Relaxed structures: Pb2GeSiO8

In Pb2GeSiO8, every Pb atom was replaced by Zr, Hf or W. Each began in the structure of Pb2GeSiO8, and the atoms and the lattice relaxed within its symmetry.

Pb2GeSiO8 (Pmmm), unstable to distortion according to a learned potential, relaxed in PBEsol (VASP):
{"group": "Pmmm", "cell": {"a": 3.086, "b": 6.607, "c": 6.798}, "sites": [["Ge", "1d", 0.5, 0, 0.5], ["O", "2m", 0, 0.2703, 0], ["O", "2n", 0, 0.1749, 0.5], ["O", "2s", 0.5, 0, 0.1789], ["O", "2t", 0.5, 0.5, 0.3005], ["Pb", "1f", 0.5, 0.5, 0], ["Pb", "1g", 0, 0.5, 0.5], ["Si", "1a", 0, 0, 0]]}

W2GeSiO8 (Pmmm), unstable to distortion according to a learned potential, relaxed in PBEsol (VASP):
{"group": "Pmmm", "cell": {"a": 2.747, "b": 6.554, "c": 6.73}, "sites": [["Ge", "1d", 0.5, 0, 0.5], ["O", "2m", 0, 0.2741, 0], ["O", "2n", 0, 0.1913, 0.5], ["O", "2s", 0.5, 0, 0.1801], ["O", "2t", 0.5, 0.5, 0.2825], ["Si", "1a", 0, 0, 0], ["W", "1f", 0.5, 0.5, 0], ["W", "1g", 0, 0.5, 0.5]]}

Hf2GeSiO8 (Pmmm), held on the lattice of Pb2GeSiO8, relaxed in PBEsol (VASP):
{"group": "Pmmm", "cell": {"a": 3.086, "b": 6.606, "c": 6.796}, "sites": [["Ge", "1d", 0.5, 0, 0.5], ["Hf", "1f", 0.5, 0.5, 0], ["Hf", "1g", 0, 0.5, 0.5], ["O", "2m", 0, 0.2844, 0], ["O", "2n", 0, 0.1821, 0.5], ["O", "2s", 0.5, 0, 0.1782], ["O", "2t", 0.5, 0.5, 0.304], ["Si", "1a", 0, 0, 0]]}
